Relaxed structures: C6H10INO2

Hydrostatic pressure was applied to C6H10INO2. The atoms and the lattice relaxed at each pressure.

C6H10INO2 (P-1), relaxed in r2SCAN+D3(BJ):
{"group": "P-1", "cell": {"a": 5.892, "b": 6.537, "c": 11.756, "alpha": 101.88, "beta": 91.4, "gamma": 115.08}, "sites": [["C", "2i", 0.257, 0.6336, 0.6061], ["C", "2i", 0.2803, 0.5852, 0.8625], ["C", "2i", 0.3709, 0.1827, 0.0045], ["C", "2i", 0.4261, 0.5314, 0.2618], ["C", "2i", 0.4622, 0.792, 0.7058], ["C", "2i", 0.487, 0.3316, 0.2063], ["H", "2i", 0.0848, 0.5349, 0.6415], ["H", "2i", 0.1067, 0.0827, 0.1168], ["H", "2i", 0.1517, 0.6598, 0.8473], ["H", "2i", 0.1803, 0.3966, 0.844], ["H", "2i", 0.2148, 0.7342, 0.553], ["H", "2i", 0.2585, 0.468, 0.3062], ["H", "2i", 0.3064, 0.5085, 0.5493], ["H", "2i", 0.3926, 0.6109, 0.1945], ["H", "2i", 0.4187, 0.3343, 0.674], ["H", "2i", 0.4258, 0.9342, 0.7535], ["I", "2i", 0.1918, 0.022, 0.3698], ["N", "2i", 0.2949, 0.1678, 0.1103], ["O", "2i", 0.2462, 0.083, 0.908], ["O", "2i", 0.3807, 0.6709, 0.9847]]}

C6H10INO2 (P-1), relaxed in r2SCAN+rVV10:
{"group": "P-1", "cell": {"a": 5.84, "b": 6.47, "c": 11.756, "alpha": 101.55, "beta": 91.72, "gamma": 114.61}, "sites": [["C", "2i", 0.2568, 0.6325, 0.6048], ["C", "2i", 0.2773, 0.5837, 0.8617], ["C", "2i", 0.373, 0.1836, 0.0047], ["C", "2i", 0.4235, 0.5338, 0.2606], ["C", "2i", 0.4614, 0.7916, 0.7047], ["C", "2i", 0.4876, 0.333, 0.2064], ["H", "2i", 0.0832, 0.5328, 0.6398], ["H", "2i", 0.1061, 0.0829, 0.1163], ["H", "2i", 0.1478, 0.66, 0.8457], ["H", "2i", 0.1771, 0.394, 0.8435], ["H", "2i", 0.2133, 0.7333, 0.5509], ["H", "2i", 0.255, 0.4707, 0.3051], ["H", "2i", 0.3092, 0.5068, 0.5491], ["H", "2i", 0.3885, 0.613, 0.1925], ["H", "2i", 0.4205, 0.3307, 0.6755], ["H", "2i", 0.4231, 0.9351, 0.7512], ["I", "2i", 0.1902, 0.0222, 0.3698], ["N", "2i", 0.2956, 0.1683, 0.1102], ["O", "2i", 0.2486, 0.0836, 0.9081], ["O", "2i", 0.3773, 0.6695, 0.9841]]}

C6H10INO2 (P-1), relaxed in HSE06+D3(BJ):
{"group": "P-1", "cell": {"a": 5.959, "b": 6.626, "c": 11.652, "alpha": 102.5, "beta": 90.62, "gamma": 116.05}, "sites": [["C", "2i", 0.2603, 0.6371, 0.6071], ["C", "2i", 0.2856, 0.5858, 0.8632], ["C", "2i", 0.3687, 0.1822, 0.0035], ["C", "2i", 0.4244, 0.5264, 0.265], ["C", "2i", 0.468, 0.7937, 0.7063], ["C", "2i", 0.4835, 0.3299, 0.2068], ["H", "2i", 0.0887, 0.5394, 0.6437], ["H", "2i", 0.1046, 0.0817, 0.1168], ["H", "2i", 0.1585, 0.6582, 0.8483], ["H", "2i", 0.1843, 0.3978, 0.8439], ["H", "2i", 0.2202, 0.7376, 0.5548], ["H", "2i", 0.257, 0.4622, 0.3101], ["H", "2i", 0.3059, 0.5121, 0.5482], ["H", "2i", 0.3924, 0.606, 0.1982], ["H", "2i", 0.4203, 0.3399, 0.6701], ["H", "2i", 0.4331, 0.9341, 0.7561], ["I", "2i", 0.1932, 0.0215, 0.3708], ["N", "2i", 0.2922, 0.1678, 0.11], ["O", "2i", 0.2449, 0.0824, 0.9066], ["O", "2i", 0.3846, 0.6723, 0.9857]]}

C6H10INO2 (P-1), at 2 GPa, relaxed in r2SCAN+D3(BJ):
{"group": "P-1", "cell": {"a": 5.495, "b": 6.225, "c": 11.519, "alpha": 101.32, "beta": 91.15, "gamma": 113.23}, "sites": [["C", "2i", 0.2496, 0.6255, 0.5977], ["C", "2i", 0.2512, 0.5777, 0.862], ["C", "2i", 0.3862, 0.1918, 0.0032], ["C", "2i", 0.4277, 0.5463, 0.2626], ["C", "2i", 0.4493, 0.7895, 0.701], ["C", "2i", 0.4998, 0.6605, 0.7924], ["H", "2i", 0.0654, 0.5204, 0.6309], ["H", "2i", 0.1052, 0.0811, 0.1171], ["H", "2i", 0.1167, 0.6613, 0.8466], ["H", "2i", 0.1462, 0.384, 0.8435], ["H", "2i", 0.2048, 0.7272, 0.5404], ["H", "2i", 0.2583, 0.4836, 0.3132], ["H", "2i", 0.3172, 0.499, 0.5444], ["H", "2i", 0.378, 0.6225, 0.1933], ["H", "2i", 0.3977, 0.9341, 0.7459], ["H", "2i", 0.4073, 0.312, 0.6772], ["I", "2i", 0.1813, 0.0182, 0.3708], ["N", "2i", 0.303, 0.1731, 0.1104], ["O", "2i", 0.2574, 0.0928, 0.9055], ["O", "2i", 0.3528, 0.6604, 0.9864]]}

C6H10INO2 (P-1), at 2 GPa, relaxed in rVV10:
{"group": "P-1", "cell": {"a": 5.512, "b": 6.261, "c": 11.539, "alpha": 101.72, "beta": 90.64, "gamma": 113.47}, "sites": [["C", "2i", 0.2478, 0.5735, 0.8635], ["C", "2i", 0.2495, 0.6257, 0.5973], ["C", "2i", 0.3857, 0.1921, 0.0014], ["C", "2i", 0.4285, 0.5488, 0.2639], ["C", "2i", 0.4482, 0.7881, 0.702], ["C", "2i", 0.4978, 0.6577, 0.7928], ["H", "2i", 0.0617, 0.5206, 0.6295], ["H", "2i", 0.1034, 0.0819, 0.117], ["H", "2i", 0.1109, 0.6549, 0.8485], ["H", "2i", 0.144, 0.379, 0.8455], ["H", "2i", 0.2088, 0.7298, 0.5402], ["H", "2i", 0.2587, 0.4848, 0.3153], ["H", "2i", 0.3164, 0.4981, 0.5432], ["H", "2i", 0.3772, 0.625, 0.195], ["H", "2i", 0.3973, 0.9332, 0.7479], ["H", "2i", 0.4061, 0.308, 0.6756], ["I", "2i", 0.1769, 0.015, 0.3707], ["N", "2i", 0.3027, 0.1754, 0.1096], ["O", "2i", 0.2553, 0.0915, 0.9029], ["O", "2i", 0.3499, 0.6593, 0.9894]]}

C6H10INO2 (P-1), at 2 GPa, relaxed in r2SCAN+rVV10:
{"group": "P-1", "cell": {"a": 5.473, "b": 6.191, "c": 11.521, "alpha": 101.09, "beta": 91.34, "gamma": 113.0}, "sites": [["C", "2i", 0.2494, 0.6247, 0.5973], ["C", "2i", 0.2496, 0.5766, 0.862], ["C", "2i", 0.387, 0.1921, 0.0033], ["C", "2i", 0.4282, 0.549, 0.2622], ["C", "2i", 0.4485, 0.7889, 0.7009], ["C", "2i", 0.4991, 0.6589, 0.7926], ["H", "2i", 0.0642, 0.5193, 0.6302], ["H", "2i", 0.1047, 0.082, 0.117], ["H", "2i", 0.1143, 0.6607, 0.8458], ["H", "2i", 0.1447, 0.3821, 0.844], ["H", "2i", 0.2049, 0.7271, 0.5395], ["H", "2i", 0.2598, 0.4869, 0.3137], ["H", "2i", 0.3182, 0.4975, 0.5447], ["H", "2i", 0.3761, 0.625, 0.1927], ["H", "2i", 0.3962, 0.9343, 0.7454], ["H", "2i", 0.4052, 0.3083, 0.6783], ["I", "2i", 0.1803, 0.0186, 0.3703], ["N", "2i", 0.3031, 0.1747, 0.1104], ["O", "2i", 0.2581, 0.0921, 0.9056], ["O", "2i", 0.3513, 0.6601, 0.9864]]}

C6H10INO2 (P-1), at 2 GPa, relaxed in HSE06+D3(BJ):
{"group": "P-1", "cell": {"a": 5.548, "b": 6.279, "c": 11.426, "alpha": 101.99, "beta": 90.61, "gamma": 114.17}, "sites": [["C", "2i", 0.2516, 0.6295, 0.5979], ["C", "2i", 0.2572, 0.5773, 0.8618], ["C", "2i", 0.383, 0.1913, 0.0027], ["C", "2i", 0.4266, 0.5428, 0.2663], ["C", "2i", 0.4555, 0.7919, 0.7015], ["C", "2i", 0.4962, 0.3381, 0.2085], ["H", "2i", 0.068, 0.5244, 0.6319], ["H", "2i", 0.1015, 0.0801, 0.117], ["H", "2i", 0.123, 0.6576, 0.8465], ["H", "2i", 0.1518, 0.3833, 0.8422], ["H", "2i", 0.2086, 0.7328, 0.5423], ["H", "2i", 0.2551, 0.4775, 0.3158], ["H", "2i", 0.314, 0.503, 0.5416], ["H", "2i", 0.3816, 0.6215, 0.1977], ["H", "2i", 0.4068, 0.9355, 0.7491], ["H", "2i", 0.4099, 0.3167, 0.6709], ["I", "2i", 0.1815, 0.0174, 0.3717], ["N", "2i", 0.299, 0.173, 0.1104], ["O", "2i", 0.2551, 0.0921, 0.9042], ["O", "2i", 0.3578, 0.6612, 0.9864]]}

C6H10INO2 (P-1), at 4 GPa, relaxed in r2SCAN+D3(BJ):
{"group": "P-1", "cell": {"a": 5.307, "b": 6.054, "c": 11.384, "alpha": 100.84, "beta": 91.19, "gamma": 112.34}, "sites": [["C", "2i", 0.2374, 0.5721, 0.8623], ["C", "2i", 0.2478, 0.6209, 0.594], ["C", "2i", 0.3924, 0.1959, 0.0024], ["C", "2i", 0.4294, 0.5572, 0.2634], ["C", "2i", 0.4439, 0.7874, 0.6994], ["C", "2i", 0.4938, 0.6539, 0.7922], ["H", "2i", 0.0575, 0.5121, 0.6259], ["H", "2i", 0.0992, 0.6592, 0.8457], ["H", "2i", 0.1024, 0.0821, 0.1171], ["H", "2i", 0.1302, 0.3753, 0.8447], ["H", "2i", 0.2027, 0.7245, 0.5347], ["H", "2i", 0.2596, 0.4938, 0.317], ["H", "2i", 0.3243, 0.4935, 0.5425], ["H", "2i", 0.3716, 0.6341, 0.1939], ["H", "2i", 0.3846, 0.9332, 0.743], ["H", "2i", 0.4004, 0.2981, 0.6779], ["I", "2i", 0.1751, 0.0172, 0.3701], ["N", "2i", 0.3048, 0.1793, 0.1104], ["O", "2i", 0.2615, 0.0943, 0.904], ["O", "2i", 0.3398, 0.6557, 0.9878]]}

C6H10INO2 (P-1), at 4 GPa, relaxed in rVV10:
{"group": "P-1", "cell": {"a": 5.333, "b": 6.114, "c": 11.424, "alpha": 101.75, "beta": 90.28, "gamma": 112.75}, "sites": [["C", "2i", 0.2321, 0.5713, 0.8635], ["C", "2i", 0.2485, 0.6247, 0.593], ["C", "2i", 0.3929, 0.1975, 0.0008], ["C", "2i", 0.4305, 0.5548, 0.2651], ["C", "2i", 0.4425, 0.7889, 0.7001], ["C", "2i", 0.4899, 0.655, 0.792], ["H", "2i", 0.0536, 0.5163, 0.6232], ["H", "2i", 0.0942, 0.6594, 0.8502], ["H", "2i", 0.1035, 0.0784, 0.1174], ["H", "2i", 0.1229, 0.374, 0.8443], ["H", "2i", 0.2102, 0.7317, 0.5348], ["H", "2i", 0.2493, 0.4861, 0.3131], ["H", "2i", 0.3237, 0.496, 0.5399], ["H", "2i", 0.3844, 0.9355, 0.7451], ["H", "2i", 0.3862, 0.6386, 0.1963], ["H", "2i", 0.4064, 0.3041, 0.6702], ["I", "2i", 0.17, 0.0124, 0.37], ["N", "2i", 0.3073, 0.1766, 0.1098], ["O", "2i", 0.2589, 0.0981, 0.9019], ["O", "2i", 0.3362, 0.6523, 0.9905]]}

C6H10INO2 (P-1), at 4 GPa, relaxed in r2SCAN+rVV10:
{"group": "P-1", "cell": {"a": 5.293, "b": 6.036, "c": 11.382, "alpha": 100.7, "beta": 91.27, "gamma": 112.2}, "sites": [["C", "2i", 0.2361, 0.5716, 0.8625], ["C", "2i", 0.2476, 0.6204, 0.5938], ["C", "2i", 0.3932, 0.1962, 0.0023], ["C", "2i", 0.4299, 0.5585, 0.2631], ["C", "2i", 0.443, 0.7872, 0.6993], ["C", "2i", 0.493, 0.6533, 0.7924], ["H", "2i", 0.0564, 0.5116, 0.6257], ["H", "2i", 0.0974, 0.6592, 0.8456], ["H", "2i", 0.1023, 0.0822, 0.1169], ["H", "2i", 0.1288, 0.3742, 0.8451], ["H", "2i", 0.2028, 0.7245, 0.5341], ["H", "2i", 0.2612, 0.4955, 0.3177], ["H", "2i", 0.3247, 0.4922, 0.5427], ["H", "2i", 0.3695, 0.6348, 0.1934], ["H", "2i", 0.3834, 0.9336, 0.7428], ["H", "2i", 0.3987, 0.2958, 0.6789], ["I", "2i", 0.1746, 0.0173, 0.37], ["N", "2i", 0.3052, 0.1799, 0.1103], ["O", "2i", 0.262, 0.094, 0.9039], ["O", "2i", 0.3384, 0.6555, 0.988]]}

C6H10INO2 (P-1), at 4 GPa, relaxed in HSE06+D3(BJ):
{"group": "P-1", "cell": {"a": 5.334, "b": 6.085, "c": 11.308, "alpha": 101.46, "beta": 90.68, "gamma": 113.05}, "sites": [["C", "2i", 0.2412, 0.5722, 0.8621], ["C", "2i", 0.2489, 0.6242, 0.5937], ["C", "2i", 0.3904, 0.1959, 0.0023], ["C", "2i", 0.4299, 0.5546, 0.2667], ["C", "2i", 0.4483, 0.7898, 0.6995], ["C", "2i", 0.496, 0.6553, 0.7912], ["H", "2i", 0.058, 0.5156, 0.6259], ["H", "2i", 0.0997, 0.0812, 0.1174], ["H", "2i", 0.1029, 0.657, 0.8459], ["H", "2i", 0.133, 0.3749, 0.8434], ["H", "2i", 0.2062, 0.7293, 0.5354], ["H", "2i", 0.2582, 0.4896, 0.3197], ["H", "2i", 0.3216, 0.4963, 0.54], ["H", "2i", 0.3752, 0.6329, 0.1976], ["H", "2i", 0.3907, 0.935, 0.7453], ["H", "2i", 0.4006, 0.301, 0.6728], ["I", "2i", 0.1755, 0.0164, 0.3708], ["N", "2i", 0.3023, 0.1791, 0.1107], ["O", "2i", 0.2598, 0.095, 0.9034], ["O", "2i", 0.3431, 0.6563, 0.9875]]}

C6H10INO2 (P-1), at 8 GPa, relaxed in r2SCAN+D3(BJ):
{"group": "P-1", "cell": {"a": 5.113, "b": 5.847, "c": 11.185, "alpha": 100.91, "beta": 90.63, "gamma": 111.79}, "sites": [["C", "2i", 0.2198, 0.5672, 0.8633], ["C", "2i", 0.2474, 0.6191, 0.5894], ["C", "2i", 0.3995, 0.2001, 0.0003], ["C", "2i", 0.431, 0.5651, 0.2654], ["C", "2i", 0.4382, 0.7891, 0.6977], ["C", "2i", 0.4849, 0.6504, 0.7918], ["H", "2i", 0.0471, 0.5096, 0.6197], ["H", "2i", 0.0795, 0.6611, 0.8482], ["H", "2i", 0.101, 0.0762, 0.1169], ["H", "2i", 0.1072, 0.3654, 0.8446], ["H", "2i", 0.2098, 0.7266, 0.5273], ["H", "2i", 0.2552, 0.4959, 0.3196], ["H", "2i", 0.33, 0.4859, 0.5401], ["H", "2i", 0.3699, 0.6456, 0.1959], ["H", "2i", 0.3713, 0.9381, 0.7404], ["H", "2i", 0.3971, 0.2868, 0.6742], ["I", "2i", 0.1661, 0.0138, 0.3701], ["N", "2i", 0.3094, 0.1789, 0.1098], ["O", "2i", 0.2631, 0.0988, 0.9012], ["O", "2i", 0.3242, 0.6488, 0.9909]]}

C6H10INO2 (P-1), at 8 GPa, relaxed in rVV10:
{"group": "P-1", "cell": {"a": 5.132, "b": 5.898, "c": 11.24, "alpha": 101.3, "beta": 90.13, "gamma": 111.95}, "sites": [["C", "2i", 0.2159, 0.5658, 0.8645], ["C", "2i", 0.2472, 0.6199, 0.5888], ["C", "2i", 0.3994, 0.1997, 0.9995], ["C", "2i", 0.4317, 0.5645, 0.2662], ["C", "2i", 0.436, 0.7882, 0.6981], ["C", "2i", 0.4821, 0.6498, 0.7919], ["H", "2i", 0.0457, 0.5065, 0.6179], ["H", "2i", 0.0729, 0.6573, 0.8503], ["H", "2i", 0.1006, 0.0757, 0.1177], ["H", "2i", 0.1047, 0.3637, 0.8462], ["H", "2i", 0.2091, 0.7297, 0.5284], ["H", "2i", 0.2504, 0.4924, 0.3182], ["H", "2i", 0.3323, 0.4895, 0.5375], ["H", "2i", 0.3687, 0.9369, 0.7415], ["H", "2i", 0.3758, 0.6482, 0.1972], ["H", "2i", 0.3996, 0.2889, 0.6708], ["I", "2i", 0.1639, 0.0106, 0.3699], ["N", "2i", 0.3102, 0.1791, 0.1098], ["O", "2i", 0.2614, 0.0983, 0.8999], ["O", "2i", 0.3214, 0.6488, 0.993]]}

C6H10INO2 (P-1), at 8 GPa, relaxed in r2SCAN+rVV10:
{"group": "P-1", "cell": {"a": 5.104, "b": 5.836, "c": 11.186, "alpha": 100.79, "beta": 90.71, "gamma": 111.65}, "sites": [["C", "2i", 0.2191, 0.5678, 0.8634], ["C", "2i", 0.2473, 0.6181, 0.5893], ["C", "2i", 0.3999, 0.2002, 0.0004], ["C", "2i", 0.4311, 0.5657, 0.265], ["C", "2i", 0.4377, 0.7887, 0.6974], ["C", "2i", 0.4847, 0.6503, 0.792], ["H", "2i", 0.0462, 0.5093, 0.6195], ["H", "2i", 0.0785, 0.6621, 0.8481], ["H", "2i", 0.1008, 0.0759, 0.117], ["H", "2i", 0.1062, 0.3657, 0.8449], ["H", "2i", 0.2103, 0.7257, 0.5266], ["H", "2i", 0.2564, 0.4969, 0.32], ["H", "2i", 0.3301, 0.484, 0.5406], ["H", "2i", 0.3677, 0.6454, 0.1953], ["H", "2i", 0.3706, 0.9383, 0.74], ["H", "2i", 0.3961, 0.2854, 0.6754], ["I", "2i", 0.1661, 0.0141, 0.3701], ["N", "2i", 0.3095, 0.1789, 0.1099], ["O", "2i", 0.2637, 0.0989, 0.9011], ["O", "2i", 0.3237, 0.6484, 0.9909]]}

C6H10INO2 (P-1), at 8 GPa, relaxed in HSE06+D3(BJ):
{"group": "P-1", "cell": {"a": 5.114, "b": 5.85, "c": 11.114, "alpha": 101.2, "beta": 90.46, "gamma": 112.09}, "sites": [["C", "2i", 0.2233, 0.5686, 0.8628], ["C", "2i", 0.2482, 0.6206, 0.5888], ["C", "2i", 0.3979, 0.2002, 0.0006], ["C", "2i", 0.4311, 0.5641, 0.2678], ["C", "2i", 0.442, 0.7908, 0.6971], ["C", "2i", 0.4875, 0.6516, 0.7909], ["H", "2i", 0.0477, 0.5118, 0.6196], ["H", "2i", 0.0823, 0.6608, 0.8473], ["H", "2i", 0.0976, 0.0762, 0.1173], ["H", "2i", 0.1102, 0.3663, 0.8433], ["H", "2i", 0.2118, 0.7286, 0.5266], ["H", "2i", 0.2568, 0.4953, 0.3233], ["H", "2i", 0.3287, 0.4864, 0.5386], ["H", "2i", 0.368, 0.6436, 0.1982], ["H", "2i", 0.3757, 0.9395, 0.7412], ["H", "2i", 0.3952, 0.2867, 0.6722], ["I", "2i", 0.1668, 0.014, 0.3712], ["N", "2i", 0.3063, 0.1796, 0.1104], ["O", "2i", 0.2625, 0.0995, 0.9008], ["O", "2i", 0.3272, 0.6498, 0.9899]]}
